Relaxed structures: GeSb2Se4

Hydrostatic pressure was applied to GeSb2Se4. The atoms and the lattice relaxed at each pressure.

GeSb2Se4 (I-4m2), unstable to distortion according to a learned potential, relaxed in LDA (Quantum ESPRESSO):
{"group": "I-4m2", "cell": {"a": 5.607, "c": 11.051}, "sites": [["Ge", "2a", 0, 0, 0], ["Sb", "2b", 0, 0, 0.5], ["Sb", "2d", 0, 0.5, 0.75], ["Se", "4e", 0, 0, 0.2459], ["Se", "4f", 0, 0.5, 0.0053]]}

GeSb2Se4 (I-4m2), at 2 GPa, relaxed in LDA (Quantum ESPRESSO):
{"group": "I-4m2", "cell": {"a": 5.555, "c": 10.918}, "sites": [["Ge", "2a", 0, 0, 0], ["Sb", "2b", 0, 0, 0.5], ["Sb", "2d", 0, 0.5, 0.75], ["Se", "4e", 0, 0, 0.2452], ["Se", "4f", 0, 0.5, 0.008]]}

GeSb2Se4 (I-4m2), at 4 GPa, relaxed in LDA (Quantum ESPRESSO):
{"group": "I-4m2", "cell": {"a": 5.51, "c": 10.8}, "sites": [["Ge", "2a", 0, 0, 0], ["Sb", "2b", 0, 0, 0.5], ["Sb", "2d", 0, 0.5, 0.75], ["Se", "4e", 0, 0, 0.2446], ["Se", "4f", 0, 0.5, 0.0104]]}

GeSb2Se4 (I-4m2), at 6 GPa, relaxed in LDA (Quantum ESPRESSO):
{"group": "I-4m2", "cell": {"a": 5.47, "c": 10.696}, "sites": [["Ge", "2a", 0, 0, 0], ["Sb", "2b", 0, 0, 0.5], ["Sb", "2d", 0, 0.5, 0.75], ["Se", "4e", 0, 0, 0.2441], ["Se", "4f", 0, 0.5, 0.0126]]}
